Relaxed structures from a DFT study of interstitial Mo in GeO2 (P3121)

They can include metastable forms and reference structures, such as a clean host or a free molecule. Learned potentials proposed many of the starting structures, and made any amorphous part.

A periodic cell (Ge24MoO48, charge +2), relaxed in r2SCAN:
73
Lattice="-4.9875 -8.6387 0 -9.9751 0 0 0 0 -11.3487" pbc="T T T"
Ge -13.624 -6.36 -11.275
O -7.223 -0.106 -11.089
O -4.362 -4.736 -10.86
O -1.338 -0.42 -10.797
O -9.215 -5.015 -10.59
O -8.816 -7.765 -10.167
Ge -7.163 -4.384 -10.154
O -11.447 -3.226 -10.128
Mo -4.062 -3.127 -10.089
O -5.627 -2.463 -10.098
O -13.93 -7.198 -9.774
Ge -12.889 -8.62 -9.486
Ge -2.469 -0.031 -9.505
Ge -10.376 -4.411 -9.35
O -6.635 -5.697 -9.042
O -11.439 -5.695 -8.868
O -3.377 -1.472 -8.943
O -8.893 -1.336 -8.946
O -3.924 -3.76 -8.297
O -11.761 -8.378 -8.136
O -9.224 -3.904 -8.115
O -6.696 -8.236 -7.996
Ge -6.187 -6.58 -7.595
Ge -11.189 -6.832 -7.52
Ge -8.622 -2.338 -7.523
Ge -3.413 -2.352 -7.339
O -9.472 -6.955 -7.144
O -4.496 -6.725 -7.144
O -6.925 -2.624 -7.117
O -1.746 -2.55 -6.92
O -4.44 -1.595 -6.158
O -11.957 -6.161 -6.09
O -6.996 -5.976 -6.149
O -9.294 -1.625 -6.053
Ge -8.681 -6.243 -5.728
Ge -3.686 -6.233 -5.661
Ge -6.132 -1.91 -5.702
Ge -10.951 -1.815 -5.499
O -9.354 -4.681 -5.275
O -4.211 -4.62 -5.17
O -6.79 -0.361 -5.185
O -1.694 -0.273 -5.074
O -13.915 -7.342 -4.301
O -8.879 -7.291 -4.312
O -6.237 -2.92 -4.266
O -11.253 -2.944 -4.196
Ge -10.216 -4.309 -3.783
Ge -7.884 -0.042 -3.834
Ge -7.785 -8.538 -3.746
Ge -5.179 -4.218 -3.743
O -11.404 -5.534 -3.326
O -6.27 -5.491 -3.205
O -8.903 -1.337 -3.214
O -3.751 -1.284 -3.175
O -9.071 -4.076 -2.457
O -11.873 -8.216 -2.411
O -4.081 -3.929 -2.37
O -6.906 -8.115 -2.274
Ge -11.291 -6.605 -1.961
Ge -3.2 -2.462 -1.997
Ge -6.154 -6.594 -1.855
Ge -8.494 -2.492 -1.911
O -11.448 -2.559 -1.67
O -9.618 -6.969 -1.518
O -6.8 -2.47 -1.491
O -4.519 -6.939 -1.332
Ge -5.957 -1 -0.748
O -7.124 -5.989 -0.452
O -12.015 -5.912 -0.499
O -9.203 -2.126 -0.315
O -3.479 -2.138 -0.207
Ge -8.783 -6.542 -0.064
Ge -10.926 -2.037 -0.05

A periodic cell (Ge24MoO48, charge +2), relaxed in HSE06:
73
Lattice="-4.9875 -8.6387 0 -9.9751 0 0 0 0 -11.3487" pbc="T T T"
Ge -8.759 -6.554 -11.292
Ge -3.807 -6.163 -11.285
O -12.604 -8.443 -11.143
O -4.726 -4.74 -10.998
O -9.097 -4.869 -10.88
O -1.606 -0.456 -10.83
Ge -5.377 -1.357 -10.613
O -11.173 -3.09 -10.057
O -8.662 -7.509 -9.886
O -6.188 -2.815 -9.867
O -13.913 -6.89 -9.692
Ge -10.086 -4.309 -9.496
Ge -12.985 -8.322 -9.365
Ge -5.373 -4.268 -9.43
Ge -2.556 -0.121 -9.4
O -11.018 -5.684 -9.04
O -6.437 -5.533 -8.858
O -3.627 -1.413 -8.918
O -8.807 -1.148 -8.947
O -11.708 -8.158 -8.21
O -4.185 -4.007 -8.155
O -9.097 -3.808 -8.179
O -6.585 -8.266 -8.067
Ge -11.005 -6.672 -7.607
Ge -6.125 -6.66 -7.567
Ge -8.564 -2.257 -7.603
Ge -3.578 -2.509 -7.522
O -4.453 -6.861 -7.135
O -6.942 -2.509 -7.052
O -9.415 -7 -7.014
O -1.936 -2.76 -7.013
O -11.909 -5.95 -6.305
O -4.441 -1.775 -6.195
O -9.434 -1.671 -6.211
O -6.915 -6.15 -6.107
Ge -3.595 -6.102 -5.846
Ge -11.052 -2.025 -5.677
Ge -6.079 -1.963 -5.65
Ge -8.57 -6.351 -5.629
O -4.235 -4.603 -5.257
O -9.171 -4.792 -5.164
O -1.845 -0.535 -5.228
O -6.646 -0.376 -5.14
O -13.756 -7.155 -4.46
O -6.247 -3.016 -4.265
O -8.735 -7.394 -4.238
O -11.024 -2.984 -4.229
Ge -12.765 -8.456 -3.985
Ge -5.166 -4.309 -3.816
Ge -2.781 -0.14 -3.827
Ge -10.08 -4.355 -3.749
O -11.237 -5.599 -3.297
O -6.189 -5.598 -3.196
O -3.811 -1.377 -3.182
O -8.755 -0.93 -3.044
O -6.666 -8.378 -2.517
O -12.058 -7.969 -2.39
O -4.175 -3.987 -2.427
O -9.088 -4.238 -2.332
Ge -6.115 -6.848 -1.991
Ge -3.509 -2.484 -1.859
Ge -11.287 -6.475 -1.82
O -1.784 -2.672 -1.543
O -6.819 -1.788 -1.28
Mo -8.157 -0.775 -1.266
O -4.589 -7.185 -1.187
Ge -7.725 -4.073 -1.207
O -9.84 -7.152 -1.14
O -7.257 -6.179 -0.796
O -12.218 -5.721 -0.565
O -9.405 -1.82 -0.519
O -4.009 -1.991 -0.291
Ge -11.14 -2.031 -0.071

A periodic cell (Ge24MoO48, charge +3, net moment 1 μB), relaxed in DD-RSH-CAM:
73
Lattice="-4.9875 -8.6387 0 -9.9751 0 0 0 0 -11.3487" pbc="T T T"
Ge -3.775 -6.532 -11.317
Ge -6.082 -2.02 -11.344
Ge -1.228 -1.918 -11.29
Mo -10.286 -6.617 -11.031
O -9.87 -4.835 -10.893
Ge -7.193 -5.227 -10.787
O -1.944 -0.428 -10.827
O -6.607 -0.58 -10.581
O -3.743 -4.982 -10.535
O -6.029 -3.452 -10.302
O -13.97 -7.718 -10.094
O -8.994 -7.436 -10.042
O -11.415 -2.889 -9.853
Ge -2.934 -0.06 -9.489
Ge -4.859 -4.393 -9.391
Ge -10.481 -4.221 -9.362
Ge -7.847 -0.177 -9.426
O -11.116 -5.835 -9.009
O -6.124 -5.582 -9.006
O -8.719 -1.555 -8.945
O -3.91 -1.325 -8.883
O -6.963 -8.1 -8.197
O -11.941 -8.226 -8.08
O -9.41 -3.962 -8.059
O -4.196 -3.852 -7.95
Ge -6.248 -6.68 -7.6
Ge -11.269 -6.768 -7.518
Ge -8.709 -2.476 -7.496
Ge -3.715 -2.27 -7.455
O -4.649 -6.841 -7.051
O -7.099 -2.778 -6.997
O -2.084 -2.415 -6.987
O -9.71 -7.002 -6.82
O -7.154 -6.089 -6.258
O -12.162 -5.936 -6.332
O -9.558 -1.699 -6.222
O -4.654 -1.694 -6.158
Ge -8.75 -6.175 -5.678
Ge -3.768 -6.199 -5.708
Ge -6.278 -2.003 -5.693
Ge -1.192 -1.818 -5.66
O -7.037 -0.51 -5.348
O -4.355 -4.689 -5.161
O -9.189 -4.613 -5.173
O -1.814 -0.286 -5.13
O -13.765 -7.281 -4.371
O -6.318 -2.958 -4.264
O -11.252 -2.878 -4.305
O -8.834 -7.222 -4.108
Ge -12.76 -8.593 -3.899
Ge -5.256 -4.208 -3.782
Ge -10.18 -4.12 -3.832
Ge -7.615 -8.547 -3.683
O -11.001 -5.582 -3.433
O -6.163 -5.542 -3.168
O -8.77 -1.075 -3.085
O -3.697 -1.1 -3.124
O -11.398 -8.25 -2.886
Ge -10.253 -7.009 -2.892
O -4.259 -3.755 -2.46
O -9.235 -3.72 -2.471
O -6.62 -8.069 -2.386
Ge -5.695 -6.684 -1.992
Ge -3.606 -2.293 -1.878
Ge -8.689 -2.232 -1.823
O -4.033 -6.97 -1.627
O -9.5 -6.948 -1.362
O -2.019 -2.579 -1.316
O -7.101 -2.571 -1.246
O -4.501 -1.7 -0.528
O -9.569 -1.728 -0.428
O -5.901 -6.127 -0.32
O -11.948 -6.62 -0.155

A periodic cell (Ge24MoO48, charge +4, atomic moments summing to 1.8 μB), relaxed in r2SCAN:
73
Lattice="-4.9875 -8.6387 0 -9.9751 0 0 0 0 -11.3487" pbc="T T T"
Ge -3.689 -6.291 -11.328
Ge -6.018 -1.792 -11.237
O -4.363 -4.73 -10.886
O -1.919 -0.431 -10.938
Mo -10.42 -6.622 -10.829
O -9.578 -4.951 -10.785
O -6.5 -0.146 -10.655
O -8.689 -7.584 -10.24
O -13.931 -7.415 -9.984
O -11.331 -2.864 -9.883
O -6.286 -2.909 -9.909
Ge -12.809 -8.634 -9.399
Ge -5.326 -4.317 -9.447
Ge -10.292 -4.176 -9.33
Ge -2.788 -0.174 -9.286
O -11.165 -5.77 -8.998
O -8.732 -1.439 -9.025
O -6.416 -5.607 -8.926
O -3.883 -1.432 -8.874
O -6.659 -8.315 -8.068
O -4.242 -4.045 -8.066
O -11.842 -8.251 -7.976
O -9.298 -3.937 -7.929
Ge -6.108 -6.693 -7.578
Ge -8.573 -2.366 -7.523
Ge -11.198 -6.721 -7.44
Ge -3.69 -2.5 -7.446
O -4.436 -6.893 -7.092
O -6.915 -2.671 -7.055
O -9.515 -6.987 -6.96
O -1.976 -2.615 -7.049
O -11.984 -5.822 -6.169
O -9.427 -1.61 -6.174
O -6.945 -6.2 -6.089
O -4.466 -1.68 -6.091
Ge -8.628 -6.181 -5.676
Ge -3.696 -6.105 -5.697
Ge -1.11 -1.909 -5.69
Ge -6.173 -1.847 -5.681
O -4.34 -4.522 -5.267
O -6.874 -0.268 -5.342
O -9.089 -4.597 -5.136
O -1.739 -0.323 -5.131
O -13.796 -7.129 -4.261
O -11.241 -2.908 -4.238
O -6.401 -2.829 -4.22
O -8.889 -7.336 -4.12
Ge -12.803 -8.532 -3.889
Ge -5.349 -4.181 -3.866
Ge -2.75 -0.114 -3.75
Ge -10.095 -4.137 -3.739
O -6.329 -5.606 -3.429
O -10.993 -5.587 -3.258
O -3.867 -1.305 -3.167
O -8.871 -1.112 -3.207
Ge -10.272 -7.104 -2.851
O -11.505 -8.301 -2.684
O -4.402 -3.975 -2.374
O -9.07 -3.799 -2.358
O -6.917 -8.113 -2.242
Ge -5.859 -6.529 -2.04
Ge -8.514 -2.208 -1.868
Ge -3.678 -2.483 -1.835
O -4.261 -6.962 -1.528
O -1.963 -2.685 -1.448
O -9.43 -7.254 -1.257
O -6.849 -2.315 -1.342
Ge -7.794 -7.679 -0.529
O -6.779 -6.242 -0.538
O -9.435 -1.639 -0.45
O -11.952 -6.17 -0.403
O -4.336 -1.628 -0.425
Ge -11.086 -2.022 -0.069

A periodic cell (Ge24MoO48, charge +3, atomic moments summing to 0.9 μB), relaxed in r2SCAN:
73
Lattice="-4.9875 -8.6387 0 -9.9751 0 0 0 0 -11.3487" pbc="T T T"
Ge -1.189 -1.882 -11.3
Mo -10.313 -6.582 -11.024
O -9.894 -4.763 -10.921
O -1.919 -0.33 -10.891
Ge -7.232 -5.187 -10.774
O -6.61 -0.488 -10.668
O -3.684 -4.874 -10.582
O -6.104 -3.419 -10.242
O -14.043 -7.649 -10.048
O -8.983 -7.361 -9.983
O -11.484 -2.795 -9.789
Ge -7.883 -0.171 -9.452
Ge -2.946 -0.078 -9.493
Ge -4.84 -4.371 -9.372
Ge -10.526 -4.183 -9.327
O -11.205 -5.843 -9.037
O -6.143 -5.61 -9.036
O -8.773 -1.609 -8.999
O -3.98 -1.391 -8.936
O -6.958 -8.225 -8.105
O -11.929 -8.332 -8.034
O -9.385 -4.047 -7.994
O -4.155 -3.937 -7.851
Ge -6.226 -6.728 -7.594
Ge -11.264 -6.806 -7.511
Ge -8.651 -2.502 -7.481
Ge -3.667 -2.284 -7.435
O -4.559 -6.895 -7.107
O -1.966 -2.457 -7.055
O -6.971 -2.775 -7.046
O -9.624 -7.064 -6.902
O -12.08 -5.877 -6.272
O -7.079 -6.012 -6.218
O -9.433 -1.678 -6.13
O -4.538 -1.616 -6.074
Ge -3.757 -6.151 -5.71
Ge -8.743 -6.146 -5.702
Ge -6.231 -1.92 -5.678
Ge -1.141 -1.798 -5.656
O -6.998 -0.368 -5.375
O -4.373 -4.585 -5.209
O -9.221 -4.543 -5.206
O -1.774 -0.203 -5.199
O -13.854 -7.228 -4.317
O -6.388 -2.869 -4.193
O -11.353 -2.842 -4.243
O -8.871 -7.226 -4.12
Ge -12.814 -8.579 -3.871
Ge -5.324 -4.202 -3.775
Ge -10.254 -4.139 -3.805
Ge -7.65 -8.584 -3.713
O -11.143 -5.631 -3.443
O -6.3 -5.589 -3.256
O -3.784 -1.182 -3.208
O -8.889 -1.143 -3.162
Ge -10.296 -7.048 -2.868
O -11.441 -8.352 -2.754
O -4.282 -3.88 -2.383
O -9.252 -3.846 -2.401
O -6.662 -8.182 -2.329
Ge -5.722 -6.724 -2.049
Ge -3.572 -2.354 -1.893
Ge -8.67 -2.286 -1.84
O -13.996 -7.05 -1.7
O -1.915 -2.627 -1.38
O -9.433 -6.958 -1.341
O -7.014 -2.649 -1.334
O -4.403 -1.682 -0.477
O -9.462 -1.702 -0.366
O -11.973 -6.569 -0.254
O -5.863 -6.09 -0.345
Ge -3.834 -6.484 -0.013
Ge -6.055 -1.997 -0.019

A periodic cell (Ge24MoO48, charge +2), relaxed in r2SCAN:
73
Lattice="-4.9875 -8.6387 0 -9.9751 0 0 0 0 -11.3487" pbc="T T T"
Ge -3.671 -6.347 -11.278
O -7.186 -0.097 -11.096
O -4.401 -4.736 -10.857
O -1.349 -0.423 -10.81
O -9.186 -5.025 -10.553
O -8.819 -7.78 -10.168
Ge -7.207 -4.389 -10.051
O -11.422 -3.219 -10.122
Mo -4.101 -3.127 -10.101
O -5.641 -2.429 -10.122
O -13.929 -7.211 -9.787
Ge -12.874 -8.621 -9.505
Ge -2.47 -0.044 -9.504
Ge -10.369 -4.408 -9.336
O -6.689 -5.776 -9.03
O -3.377 -1.495 -8.962
O -8.871 -1.348 -8.968
O -11.444 -5.68 -8.858
O -3.968 -3.758 -8.302
O -11.766 -8.372 -8.136
O -9.2 -3.904 -8.111
O -6.689 -8.289 -7.985
Ge -6.203 -6.627 -7.575
Ge -11.198 -6.828 -7.515
Ge -8.608 -2.325 -7.528
Ge -3.418 -2.36 -7.352
O -9.48 -6.948 -7.143
O -4.503 -6.724 -7.145
O -6.916 -2.621 -7.111
O -1.752 -2.571 -6.924
O -4.431 -1.585 -6.171
O -11.966 -6.149 -6.09
O -7 -6.02 -6.125
O -9.297 -1.603 -6.071
Ge -8.694 -6.258 -5.714
Ge -3.696 -6.226 -5.663
Ge -6.121 -1.898 -5.701
Ge -10.951 -1.812 -5.513
O -9.338 -4.685 -5.26
O -4.228 -4.613 -5.18
O -6.782 -0.346 -5.193
O -1.696 -0.273 -5.083
O -13.919 -7.335 -4.303
O -8.909 -7.324 -4.315
O -6.228 -2.898 -4.26
O -11.237 -2.934 -4.201
Ge -7.789 -8.549 -3.751
Ge -10.201 -4.294 -3.773
Ge -7.875 -0.027 -3.838
Ge -5.186 -4.212 -3.742
O -11.401 -5.506 -3.31
O -6.283 -5.48 -3.204
O -8.887 -1.334 -3.234
O -3.732 -1.312 -3.187
O -11.867 -8.199 -2.416
O -9.056 -4.06 -2.448
O -4.076 -3.944 -2.374
O -6.921 -8.107 -2.28
Ge -3.183 -2.485 -2.001
Ge -11.296 -6.586 -1.95
Ge -6.165 -6.587 -1.855
Ge -8.476 -2.47 -1.914
O -11.43 -2.582 -1.671
O -9.623 -6.944 -1.503
O -6.78 -2.454 -1.504
O -4.527 -6.936 -1.342
Ge -5.931 -0.988 -0.767
O -12.034 -5.896 -0.494
O -7.118 -5.979 -0.448
O -9.19 -2.089 -0.327
O -3.46 -2.166 -0.211
Ge -8.764 -6.547 -0.056
Ge -10.913 -2.038 -0.054

A periodic cell (Ge24MoO48, charge +1, atomic moments summing to 0.9 μB), relaxed in r2SCAN:
73
Lattice="-4.9875 -8.6387 0 -9.9751 0 0 0 0 -11.3487" pbc="T T T"
O -8.86 -0.555 -11.311
Ge -6.142 -1.978 -11.244
O -9.276 -4.551 -11.065
O -4.362 -4.654 -10.947
O -2.273 -0.358 -10.942
O -6.448 -0.318 -10.719
O -13.601 -7.106 -9.853
O -11.264 -2.822 -9.923
O -8.839 -7.074 -9.823
O -6.226 -2.926 -9.755
Ge -12.648 -8.561 -9.475
Ge -10.228 -4.161 -9.497
Ge -7.929 -8.547 -9.378
Ge -5.2 -4.303 -9.412
O -11.128 -5.598 -9.09
O -6.231 -5.65 -8.966
O -8.686 -1.247 -8.911
O -3.911 -1.251 -8.801
O -6.689 -8.294 -8.151
O -9.069 -3.918 -8.211
O -4.067 -3.979 -8.102
O -11.673 -8.181 -8.047
Ge -6.017 -6.761 -7.614
Ge -10.989 -6.627 -7.639
Ge -8.454 -2.378 -7.589
Ge -3.557 -2.398 -7.501
O -9.354 -7.007 -7.088
O -4.341 -7.002 -7.144
O -6.798 -2.669 -7.083
O -1.872 -2.681 -7.052
O -11.848 -5.852 -6.297
O -6.819 -6.143 -6.166
O -9.294 -1.835 -6.132
O -4.358 -1.772 -6.053
Ge -13.507 -6.18 -5.809
Ge -8.486 -6.39 -5.682
Ge -6.057 -1.968 -5.651
Ge -10.965 -2.076 -5.648
O -4.3 -4.661 -5.335
O -9.132 -4.816 -5.239
O -1.639 -0.504 -5.18
O -6.739 -0.406 -5.211
O -8.672 -7.441 -4.259
O -13.668 -7.155 -4.348
O -6.345 -3.025 -4.262
O -11.105 -3.104 -4.208
Ge -12.818 -8.629 -3.908
Ge -5.327 -4.416 -3.928
Ge -10.133 -4.524 -3.826
Ge -2.689 -0.181 -3.816
O -11.22 -5.853 -3.429
O -6.352 -5.778 -3.45
O -3.729 -1.487 -3.308
O -9.109 -1.046 -3.292
O -4.374 -4.155 -2.469
O -11.922 -8.369 -2.38
O -6.588 -8.372 -2.417
O -9.04 -4.428 -2.439
Ge -11.173 -6.83 -1.963
Ge -6.224 -6.667 -1.96
Ge -3.754 -2.602 -1.93
Mo -9.637 -0.77 -1.436
O -9.548 -7.127 -1.337
O -4.594 -7.054 -1.317
O -2.174 -2.944 -1.264
Ge -8.844 -3.195 -1.184
O -7.088 -2.958 -1.033
O -12.009 -5.977 -0.664
O -7.07 -6.013 -0.578
O -4.582 -1.762 -0.642
Ge -1.411 -1.848 -0.076
Ge -8.718 -6.295 -0.041
Ge -3.641 -6.198 -0.006

A periodic cell (Ge24MoO48, atomic moments summing to 1.8 μB), relaxed in r2SCAN:
73
Lattice="-4.9875 -8.6387 0 -9.9751 0 0 0 0 -11.3487" pbc="T T T"
Ge -13.57 -6.288 -11.273
Ge -6.022 -1.91 -11.256
Ge -8.522 -6.436 -11.123
O -9.32 -4.844 -10.96
O -7.432 -8.299 -10.856
O -4.255 -4.712 -10.856
O -6.824 -0.398 -10.806
O -11.256 -3.011 -10.146
O -13.84 -7.326 -9.878
O -6.368 -3.035 -9.928
Ge -10.28 -4.357 -9.563
O -9.105 -7.011 -9.511
Ge -5.294 -4.348 -9.472
Ge -7.807 -0.018 -9.394
Ge -8.107 -8.451 -9.203
O -6.325 -5.696 -8.991
O -11.458 -5.518 -8.925
O -8.887 -1.295 -8.868
O -3.951 -1.3 -8.819
O -9.28 -3.984 -8.122
O -4.304 -3.978 -8.053
O -11.753 -8.233 -8.032
O -6.943 -8.21 -7.907
Ge -11.209 -6.62 -7.573
Ge -6.28 -6.626 -7.488
Ge -8.686 -2.434 -7.545
Ge -3.716 -2.428 -7.487
O -4.654 -7.037 -6.958
O -2.039 -2.655 -6.985
O -7.005 -2.607 -7.032
O -9.59 -6.855 -6.924
O -12.078 -5.978 -6.179
O -7.132 -5.744 -6.209
O -9.496 -1.81 -6.089
O -4.498 -1.714 -6.069
Ge -3.744 -6.259 -5.667
Ge -8.807 -5.923 -5.653
Ge -6.207 -1.867 -5.644
Ge -1.196 -1.947 -5.62
O -4.434 -4.67 -5.352
O -6.835 -0.295 -5.18
O -1.659 -0.287 -5.199
O -9.616 -4.477 -5.095
O -13.799 -7.223 -4.179
O -8.729 -6.997 -4.241
O -6.316 -2.888 -4.207
O -11.501 -2.915 -4.098
Ge -7.745 -8.384 -3.946
Ge -5.231 -4.22 -3.847
Ge -12.783 -8.592 -3.731
Ge -10.273 -4.271 -3.39
O -6.215 -5.546 -3.265
O -11.022 -5.864 -3.182
O -8.79 -1.319 -3.232
O -3.746 -1.033 -3.241
O -3.925 -3.977 -2.693
O -8.716 -4.025 -2.586
Ge -2.706 -2.711 -2.536
O -6.787 -8.077 -2.416
O -11.736 -8.36 -2.324
Ge -8.343 -2.439 -1.912
Ge -6.086 -6.524 -1.823
O -11.211 -3.619 -1.791
Ge -11.01 -6.874 -1.737
O -6.665 -2.555 -1.421
O -4.456 -6.945 -1.329
Mo -2.992 -0.734 -1.165
O -9.378 -7.342 -1.124
O -7.005 -5.821 -0.502
O -9.292 -1.928 -0.512
O -11.878 -6.153 -0.384
Ge -11.055 -2.237 -0.399
O -4.324 -1.677 -0.122

A periodic cell (Ge24MoO48, charge +1, atomic moments summing to 0.9 μB), relaxed in r2SCAN:
73
Lattice="-4.9875 -8.6387 0 -9.9751 0 0 0 0 -11.3487" pbc="T T T"
Ge -13.356 -6.448 -11.256
Ge -8.56 -6.379 -11.327
Ge -11.028 -1.945 -11.334
O -9.147 -4.814 -10.778
O -6.742 -0.52 -10.728
O -1.664 -0.436 -10.692
O -6.489 -3.268 -10.287
O -13.937 -7.66 -10.073
Ge -5.812 -4.904 -10.134
O -8.872 -7.509 -10.024
O -11.29 -3.204 -10.027
Mo -3.324 -4.386 -9.92
Ge -10.134 -4.426 -9.391
Ge -7.869 -0.233 -9.421
Ge -2.821 -0.131 -9.395
O -3.763 -1.563 -8.984
O -6.782 -5.697 -8.894
O -11.438 -5.578 -8.924
O -8.905 -1.552 -8.898
O -3.842 -4.09 -8.064
O -11.901 -8.302 -8.042
O -6.945 -8.32 -7.927
O -9.286 -4.084 -7.909
Ge -11.285 -6.748 -7.53
Ge -6.327 -6.72 -7.52
Ge -8.64 -2.505 -7.435
Ge -3.564 -2.453 -7.442
O -9.594 -6.924 -7.085
O -4.615 -6.867 -7.129
O -6.921 -2.647 -7.107
O -1.866 -2.472 -6.995
O -12.09 -6.002 -6.165
O -4.47 -1.695 -6.151
O -7.085 -6.01 -6.103
O -9.369 -1.752 -6.022
Ge -8.771 -6.24 -5.665
Ge -3.8 -6.215 -5.693
Ge -6.164 -1.885 -5.702
Ge -1.092 -1.843 -5.539
O -6.844 -0.318 -5.283
O -9.382 -4.67 -5.176
O -4.418 -4.637 -5.224
O -1.627 -0.237 -5.059
O -13.866 -7.267 -4.276
O -8.871 -7.304 -4.262
O -6.396 -2.897 -4.279
O -11.375 -2.96 -4.209
Ge -12.782 -8.592 -3.834
Ge -5.314 -4.183 -3.767
Ge -7.706 -8.512 -3.711
Ge -10.33 -4.29 -3.736
O -3.718 -1.248 -3.305
O -11.319 -5.642 -3.202
O -6.327 -5.497 -3.152
O -8.9 -1.201 -3.249
O -11.625 -8.34 -2.519
O -9.275 -3.912 -2.375
O -4.233 -3.819 -2.434
O -6.735 -8.112 -2.271
Ge -10.926 -6.831 -1.96
Ge -8.619 -2.345 -1.938
Ge -3.586 -2.274 -1.869
Ge -5.958 -6.605 -1.848
O -6.918 -2.569 -1.581
O -9.191 -6.881 -1.537
O -1.851 -2.375 -1.488
O -4.28 -6.817 -1.412
O -4.55 -1.41 -0.645
O -11.636 -6.456 -0.393
O -9.334 -1.792 -0.399
O -6.78 -5.988 -0.285
Ge -6.134 -1.979 -0.111
O -3.537 -3.613 -0.041
